Tetragonal Cu2Co2AsSb from first principles

Cu2Co2AsSb was derived from Cu2Fe2AsSb (P4mm; itself made from Cu2As by substitution) by replacing Fe by Co.

How was it computed?
VASP relaxed the cell in PBE, with PBE PAW potentials (Co, Cu, As, Sb), a 500 eV cutoff, Gaussian smearing of 0.1 eV. A copy was also relaxed with the machine-learned potential PET-OMat-S.

Computing times, on virtual CPUs of a shared server
Method | k-points | One run
PBE (VASP) | 10×10×6 | 3.6 min on 2 CPUs
PET-OMat-S | n/a | under 1 s on 1 CPU
One run is the wall time to compute the 6-atom cell from scratch, at fixed geometry with those k-points, plus any analysis of its bands, orbitals and charges, which differs between methods.

The density of states is a broadened average over interpolated bands, and can be 20% or more from the value at the Fermi level itself. The spins were started parallel, and another order may lie lower.

Where are the atoms?
data_Cu2Co2AsSb
_symmetry_space_group_name_H-M 'P4mm'
_symmetry_Int_Tables_number 99
_cell_length_a 3.865
_cell_length_b 3.865
_cell_length_c 5.853
_cell_angle_alpha 90
_cell_angle_beta 90
_cell_angle_gamma 90
loop_
_atom_site_label
_atom_site_fract_x
_atom_site_fract_y
_atom_site_fract_z
Co1 0 0.5 0.0128
Cu1 0.5 0.5 0.2921
Cu2 0 0 0.6976
As1 0 0 0.2582
Sb1 0.5 0.5 0.7264

What is known of its stability?
At 0 K, PET-OMat-S finds no imaginary vibration in a supercell of 48 atoms.

What does the calculation predict?
Property | Method and value
Formation energy (eV/atom) | PBE gives −0.041, PET-OMat-S gives −0.044
Spin moment per atom (μB) | PBE gives 0.08
Volume per atom (Å³) | PBE gives 14.57, PET-OMat-S gives 14.44
Bulk modulus (GPa) | PET-OMat-S gives 116
Density of states at E_F (states/eV per atom) | PBE gives 0.76

It has no band gap in PBE, and the states at the Fermi level are mainly Co d.